Crystal record: Na3Sr3As2Sb (P-62m)

Na3Sr3As2Sb was built from Na3Sr3P2Sb (P-62m) by replacing P by As.

We optimised the atoms and lattice with plane-wave HSE06 in VASP, keeping the symmetry. We then ran TASK (GPAW) on the result. For comparison we relaxed it with r2SCAN (VASP) and the machine-learned potential MACE-MPA-0+D3(BJ).

Computing times, on virtual CPUs of a shared Intel Xeon server
Method | k-points | One run
HSE06 (VASP) | 2×2×4 | not given
r2SCAN (VASP) | 4×4×6 | not given
TASK (GPAW) | 4×4×6 | 4.3 min on 4 CPUs
DD-RSH-CAM (VASP) | 2×2×3 | not given
MACE-MPA-0+D3(BJ) | n/a | under 1 s on 1 CPU
One run is the wall time to compute the 9-atom cell from scratch, at fixed geometry with those k-points, plus any analysis of its bands, orbitals and charges, which differs between methods. One run of DD-RSH-CAM (VASP) leaves out the run for its permittivity. Semilocal runs correct the energies, forces and stresses of HSE06 (VASP) for a coarse k-mesh, and a single run's time leaves them out.

Spin-orbit coupling is left out of the properties listed below, though the crystal holds Sb. TASK is a meta-GGA for band gaps, whose exchange depends strongly on the kinetic energy density, with LDA correlation. The HSE06 k-mesh is coarse, which can put its gap about 0.05 eV off.

The crystal is hexagonal (P-62m). Its primitive cell in POSCAR format:
Na3Sr3As2Sb
1.0
7.9583 0 0
-3.9792 6.8921 0
0 0 4.6835
Na As Sr Sb
3 2 3 1
Direct
0 0.7499 0
0.7499 0 0
0.2501 0.2501 0
0.6667 0.3333 0
0.3333 0.6667 0
0 0.4278 0.5
0.4278 0 0.5
0.5722 0.5722 0.5
0 0 0.5

Property | HSE06 | r2SCAN | MACE-MPA-0+D3(BJ) | TASK
Band gap (eV) | 1.40 | 1.32 | n/a | 2.23
Formation energy (eV/atom) | −0.964 | −1.050 | −0.903 | n/a
Volume per atom (Å³) | 28.54 | 28.50 | 27.38 | n/a
Bulk modulus (GPa) | n/a | n/a | 40 | n/a
Harmonic-mean electron mass (m_e) | 0.147 | 0.185 | n/a | n/a
Harmonic-mean hole mass (m_e) | 0.34 | 0.38 | n/a | n/a

In HSE06 the gap is direct; the valence edge is mainly Sb p. Local-orbital PBEsol+D3 in the program SIESTA disagrees on the band gap, giving 0.75 eV.

At 0 K, MACE-MPA-0+D3(BJ) finds no imaginary vibration in a supercell of 72 atoms.